Relaxed structures: YNbN2

Films of YNbN2 with (100) faces were cut to different thicknesses. Each has the bulk's composition, and bare surfaces. Indices refer to the conventional cell of the ordered crystal (Pnma). The in-plane lattice was held at the bulk's, and all atoms relaxed.

YNbN2 (Pnma), relaxed in r2SCAN+SOC:
{"group": "Pnma", "cell": {"a": 5.659, "b": 3.248, "c": 10.958}, "sites": [["N", "4c", 0.1602, 0.25, 0.2433], ["N", "4c", 0.2456, 0.25, 0.5046], ["Nb", "4c", 0.0847, 0.75, 0.6112], ["Y", "4c", 0.0892, 0.25, 0.8628]]}

The (100) surface of YNbN2 (Pnma), 5.6 Å film, relaxed in r2SCAN:
16
Lattice="3.2486 0 0 0 10.9579 0 0 0 17.6535" pbc="T T F"
Y 0.812 9.516 6.656
Nb 2.436 6.688 6.795
N 0.812 2.66 7.074
N 0.812 5.622 7.068
N 2.436 10.894 7.416
N 2.436 8.196 7.918
Y 2.436 3.893 7.985
Nb 0.812 1.198 8.172
Nb 2.436 9.76 9.482
N 0.812 2.762 9.736
Y 0.812 7.065 9.668
N 0.812 0.063 10.238
N 2.436 5.336 10.585
N 2.436 8.298 10.579
Nb 0.812 4.27 10.858
Y 2.436 1.442 10.997

The (100) surface of YNbN2 (Pnma), 5.6 Å film, relaxed in PBEsol:
16
Lattice="3.234 0 0 0 10.8291 0 0 0 17.6535" pbc="T T F"
Y 0.809 9.423 6.64
Nb 2.426 6.619 6.787
N 0.809 2.667 7.13
N 0.809 5.561 7.131
N 2.426 10.804 7.424
N 2.426 8.145 7.885
Y 2.426 3.887 8.069
Nb 0.809 1.178 8.194
Nb 2.426 9.651 9.459
Y 0.809 6.942 9.584
N 0.809 2.684 9.769
N 0.809 0.025 10.23
N 2.426 5.268 10.522
N 2.426 8.162 10.524
Nb 0.809 4.211 10.867
Y 2.426 1.406 11.013

The (100) surface of YNbN2 (Pnma), 8.4 Å film, relaxed in r2SCAN:
24
Lattice="3.2486 0 0 0 10.9579 0 0 0 20.4624" pbc="T T F"
Y 0.812 9.547 6.621
Nb 2.436 6.692 6.676
N 0.812 5.636 7.026
N 0.812 2.648 7.106
N 2.436 10.886 7.468
N 2.436 8.18 7.856
Y 2.436 3.924 8.098
Nb 0.812 1.221 8.217
Y 0.812 6.98 9.404
Nb 2.436 9.744 9.423
N 0.812 2.795 9.741
N 2.436 5.405 10.127
N 0.812 10.884 10.335
N 2.436 8.274 10.721
Nb 0.812 4.265 11.04
Y 2.436 1.501 11.059
Nb 2.436 6.7 12.245
Y 0.812 9.403 12.364
N 0.812 2.701 12.607
N 0.812 5.407 12.994
N 2.436 0.157 13.436
N 2.436 8.127 13.357
Nb 0.812 1.213 13.786
Y 2.436 4.068 13.842

The (100) surface of YNbN2 (Pnma), 8.4 Å film, relaxed in PBEsol:
24
Lattice="3.234 0 0 0 10.8291 0 0 0 20.4624" pbc="T T F"
Nb 2.426 6.648 6.635
Y 0.809 9.412 6.654
N 0.809 2.626 7.115
N 0.809 5.595 7.247
N 2.426 10.762 7.49
N 2.426 8.064 7.89
Y 2.426 3.908 8.125
Nb 0.809 1.195 8.229
Y 0.809 6.893 9.387
Nb 2.426 9.632 9.438
N 0.809 2.737 9.735
N 2.426 5.323 10.153
N 0.809 10.737 10.31
N 2.426 8.151 10.727
Nb 0.809 4.217 11.024
Y 2.426 1.478 11.076
Nb 2.426 6.61 12.234
Y 0.809 9.323 12.337
N 0.809 2.65 12.573
N 0.809 5.347 12.972
N 2.426 0.18 13.215
N 2.426 8.04 13.348
Nb 0.809 1.234 13.827
Y 2.426 3.997 13.808

The (100) surface of YNbN2 (Pnma), 11.2 Å film, relaxed in r2SCAN:
32
Lattice="3.2486 0 0 0 10.9579 0 0 0 23.2712" pbc="T T F"
Nb 2.436 6.758 6.601
Y 0.812 9.563 6.604
N 0.812 2.714 7.083
N 0.812 5.709 7.238
N 2.436 10.919 7.444
N 2.436 8.166 7.855
Y 2.436 3.991 8.117
Nb 0.812 1.282 8.181
Y 0.812 6.997 9.39
Nb 2.436 9.767 9.367
N 0.812 2.834 9.727
N 2.436 5.453 10.199
N 0.812 10.903 10.23
N 2.436 8.298 10.729
Y 2.436 1.515 11.075
Nb 0.812 4.265 11.074
Nb 2.436 6.693 12.198
Y 0.812 9.443 12.196
N 0.812 2.659 12.543
N 2.436 0.055 13.041
N 0.812 5.505 13.072
N 2.436 8.124 13.544
Nb 0.812 1.19 13.904
Y 2.436 3.961 13.881
Nb 2.436 9.675 15.09
Y 0.812 6.967 15.154
N 0.812 2.791 15.416
N 0.812 0.039 15.827
N 2.436 5.249 16.034
N 2.436 8.244 16.188
Y 2.436 1.395 16.667
Nb 0.812 4.2 16.67

The (100) surface of YNbN2 (Pnma), 11.2 Å film, relaxed in PBEsol:
32
Lattice="3.234 0 0 0 10.8291 0 0 0 23.2712" pbc="T T F"
Nb 2.426 6.68 6.635
Y 0.809 9.451 6.637
N 0.809 2.697 7.117
N 0.809 5.645 7.284
N 2.426 10.813 7.469
N 2.426 8.097 7.891
Nb 0.809 1.253 8.216
Y 2.426 3.955 8.164
Y 0.809 6.919 9.395
Nb 2.426 9.666 9.388
N 0.809 2.783 9.738
N 2.426 5.378 10.217
N 0.809 10.763 10.232
N 2.426 8.18 10.745
Y 2.426 1.507 11.089
Nb 0.809 4.236 11.083
Nb 2.426 6.593 12.188
Y 0.809 9.323 12.182
N 0.809 2.649 12.526
N 2.426 0.066 13.04
N 0.809 5.451 13.055
N 2.426 8.046 13.533
Nb 0.809 1.163 13.883
Y 2.426 3.911 13.876
Y 0.809 6.875 15.107
Nb 2.426 9.576 15.056
N 0.809 2.732 15.381
N 0.809 0.016 15.802
N 2.426 5.184 15.988
N 2.426 8.132 16.154
Y 2.426 1.378 16.634
Nb 0.809 4.149 16.636

The (100) surface of YNbN2 (Pnma), 14.0 Å film, relaxed in r2SCAN:
40
Lattice="3.2486 0 0 0 10.9579 0 0 0 26.0801" pbc="T T F"
Nb 2.436 6.739 6.581
Y 0.812 9.542 6.595
N 0.812 2.69 7.071
N 0.812 5.69 7.225
N 2.436 10.902 7.44
N 2.436 8.142 7.845
Y 2.436 3.97 8.102
Nb 0.812 1.263 8.176
Y 0.812 6.979 9.364
Nb 2.436 9.748 9.356
N 0.812 2.797 9.713
N 2.436 5.426 10.185
N 0.812 10.878 10.229
N 2.436 8.277 10.721
Y 2.436 1.485 11.093
Nb 0.812 4.224 11.069
Nb 2.436 6.659 12.135
Y 0.812 9.425 12.185
N 0.812 2.634 12.534
N 0.812 5.502 13.002
N 2.436 0.023 13.078
N 2.436 8.113 13.546
Nb 0.812 1.18 13.945
Y 2.436 3.946 13.896
Y 0.812 6.964 14.987
Nb 2.436 9.703 15.012
N 0.812 2.798 15.36
N 2.436 5.399 15.851
N 0.812 10.905 15.895
N 2.436 8.276 16.367
Y 2.436 1.5 16.716
Nb 0.812 4.269 16.724
Nb 2.436 6.742 17.904
Y 0.812 9.448 17.978
N 0.812 2.663 18.235
N 0.812 5.423 18.64
N 2.436 0.211 18.855
N 2.436 8.169 19.009
Nb 0.812 1.26 19.499
Y 2.436 4.063 19.485

The (100) surface of YNbN2 (Pnma), 14.0 Å film, relaxed in PBEsol:
40
Lattice="3.234 0 0 0 10.8291 0 0 0 26.0801" pbc="T T F"
Nb 2.426 6.656 6.631
Y 0.809 9.426 6.64
N 0.809 2.67 7.118
N 0.809 5.621 7.283
N 2.426 10.791 7.476
N 2.426 8.071 7.892
Nb 0.809 1.23 8.221
Y 2.426 3.927 8.167
Y 0.809 6.895 9.385
Nb 2.426 9.645 9.391
N 0.809 2.744 9.737
N 2.426 5.349 10.211
N 0.809 10.734 10.24
N 2.426 8.158 10.749
Y 2.426 1.477 11.119
Nb 0.809 4.196 11.091
Nb 2.426 6.553 12.143
Y 0.809 9.302 12.182
N 0.809 2.626 12.531
N 0.809 5.453 13.004
N 2.426 0.038 13.076
N 2.426 8.041 13.549
Nb 0.809 1.138 13.937
Y 2.426 3.887 13.898
Y 0.809 6.892 14.961
Nb 2.426 9.611 14.989
N 0.809 2.743 15.331
N 2.426 5.319 15.84
N 0.809 10.763 15.869
N 2.426 8.158 16.343
Y 2.426 1.481 16.695
Nb 0.809 4.23 16.689
Nb 2.426 6.644 17.859
Y 0.809 9.342 17.913
N 0.809 2.657 18.188
N 0.809 5.377 18.604
N 2.426 0.207 18.797
N 2.426 8.085 18.962
Nb 0.809 1.241 19.449
Y 2.426 4.011 19.44

The (100) surface of YNbN2 (Pnma), 14.0 Å film, relaxed in r2SCAN+SOC:
40
Lattice="3.2486 0 0 0 10.9586 0 0 0 26.0801" pbc="T T F"
Nb 2.436 6.737 6.584
Y 0.812 9.543 6.595
N 0.812 2.69 7.074
N 0.812 5.69 7.224
N 2.436 10.9 7.44
N 2.436 8.142 7.845
Y 2.436 3.966 8.106
Nb 0.812 1.26 8.178
Y 0.812 6.98 9.366
Nb 2.436 9.747 9.355
N 0.812 2.799 9.714
N 2.436 5.428 10.186
N 0.812 10.881 10.231
N 2.436 8.278 10.721
Y 2.436 1.484 11.093
Nb 0.812 4.225 11.069
Nb 2.436 6.664 12.134
Y 0.812 9.429 12.185
N 0.812 2.634 12.533
N 0.812 5.5 13.002
N 2.436 0.021 13.079
N 2.436 8.114 13.547
Nb 0.812 1.185 13.946
Y 2.436 3.949 13.895
Y 0.812 6.963 14.988
Nb 2.436 9.704 15.011
N 0.812 2.799 15.359
N 2.436 5.402 15.849
N 0.812 10.907 15.894
N 2.436 8.279 16.366
Y 2.436 1.501 16.714
Nb 0.812 4.268 16.725
Nb 2.436 6.74 17.902
Y 0.812 9.446 17.974
N 0.812 2.663 18.235
N 0.812 5.42 18.641
N 2.436 0.211 18.856
N 2.436 8.169 19.006
Nb 0.812 1.258 19.496
Y 2.436 4.064 19.485
